Computed properties of Au2CuPO4 (P1)

This crystal was derived from Ag2CuAsO4 (P1) by replacing Ag by Au, then replacing As by P.

We optimised the atoms and lattice with plane-wave PBEsol in VASP. We then ran the hybrid HSE06 (VASP) and r2SCAN (VASP) on the result.

Computing times, on virtual CPUs of a shared Intel Xeon server
Method | k-points | One run
PBEsol (VASP) | 8×9×9 | 2.4 min on 8 CPUs
r2SCAN (VASP) | 8×9×9 | 10 min on 16 CPUs
HSE06 (VASP) | 5×5×5 | 82 min on 16 CPUs
One run is the wall time to compute the 8-atom cell from scratch, at fixed geometry with those k-points, plus any analysis of its bands, orbitals and charges, which differs between methods.

The cell's proportions changed by 52% as it relaxed. The formation energy's elemental references include orthorhombic P.

data_Au2CuPO4
_symmetry_space_group_name_H-M 'P1'
_symmetry_Int_Tables_number 1
_cell_length_a 4.624
_cell_length_b 4.912
_cell_length_c 5.753
_cell_angle_alpha 73.9
_cell_angle_beta 68.71
_cell_angle_gamma 80.11
loop_
_atom_site_label
_atom_site_fract_x
_atom_site_fract_y
_atom_site_fract_z
O1 0.719 0.2481 0.6137
O2 0.3579 0.6766 0.5858
O3 0.7014 0.6192 0.8527
O4 0.255 0.3204 0.0266
Cu1 0.0184 0.9522 0.6349
P1 0.5082 0.4468 0.7771
Au1 0.9755 0.9858 0.1105
Au2 0.5312 0.6582 0.215

Cu has 3 O at 1.84 to 2.18 Å; P has 4 O at 1.52 to 1.60 Å.

Property | Method and value
Band gap (eV) | PBEsol gives 0.12, HSE06 gives 0.99, r2SCAN gives 0.20
Formation energy (eV/atom) | PBEsol gives −0.936
Volume per atom (Å³) | PBEsol gives 14.58

The machine-learned potential SevenNet-l3i5 has no result, as it relaxes the parent to another structure.